Relaxed structures: HfTiZr2O8

One point defect at a time was put into HfTiZr2O8: O vacancy (4-fold site); Zr vacancy; Hf-on-Zr antisite. The perfect cell has 24 atoms. Its lattice was held, and the atoms relaxed.

A neutral Hf-on-Zr antisite in HfTiZr2O8 (P-42m), 24-atom cell, relaxed in PBE (VASP):
{"group": "F222", "cell": {"a": 10.177, "b": 10.202, "c": 10.202}, "sites": [["Hf", "4a", 0, 0, 0], ["Hf", "8h", 0.25, 0.25, 0.5006], ["O", "16k", 0.1035, 0.1471, 0.8983], ["O", "16k", 0.1048, 0.1471, 0.3971], ["O", "16k", 0.1433, 0.1047, 0.1434], ["O", "16k", 0.1444, 0.1066, 0.6443], ["Ti", "8i", 0.25, 0.0004, 0.25], ["Zr", "4b", 0, 0, 0.5], ["Zr", "8j", 0.0005, 0.25, 0.75]]}
